Relaxed structures: PtCu2

Biaxial strain was applied to PtCu2 in the (001) plane. Positive strain is tensile. Indices refer to the conventional cell of the ordered crystal (C2/m). On the cubic axes of the simpler crystal in which Cu and Pt aren't told apart, (001) is of the type {331}. The atoms and the rest of the lattice relaxed, so that the only stress is the imposed one.

PtCu2 (C2/m), +1% biaxial strain in the (001) plane, relaxed in PBE (VASP):
{"group": "C2/m", "cell": {"a": 11.526, "b": 2.751, "c": 5.272, "beta": 104.55}, "sites": [["Cu", "4i", 0.001, 0.5, 0.2584], ["Cu", "4i", 0.1626, 0, 0.5836], ["Pt", "4i", 0.1634, 0, 0.0902]]}

PtCu2 (C2/m), +2% biaxial strain in the (001) plane, relaxed in PBE (VASP):
{"group": "C2/m", "cell": {"a": 11.64, "b": 2.779, "c": 5.233, "beta": 104.85}, "sites": [["Cu", "4i", 0.0014, 0.5, 0.2565], ["Cu", "4i", 0.1619, 0, 0.5841], ["Pt", "4i", 0.164, 0, 0.0907]]}

PtCu2 (C2/m), +3% biaxial strain in the (001) plane, relaxed in PBE (VASP):
{"group": "C2/m", "cell": {"a": 11.755, "b": 2.806, "c": 5.2, "beta": 105.22}, "sites": [["Cu", "4i", 0.002, 0.5, 0.2549], ["Cu", "4i", 0.1613, 0, 0.5845], ["Pt", "4i", 0.1646, 0, 0.0911]]}

PtCu2 (C2/m), +3% biaxial strain in the (001) plane, other dimensions held, relaxed in PBE (VASP):
{"group": "C2/m", "cell": {"a": 11.755, "b": 2.806, "c": 5.326, "beta": 104.75}, "sites": [["Cu", "4i", 0.0018, 0.5, 0.255], ["Cu", "4i", 0.1624, 0, 0.5843], ["Pt", "4i", 0.1644, 0, 0.0906]]}
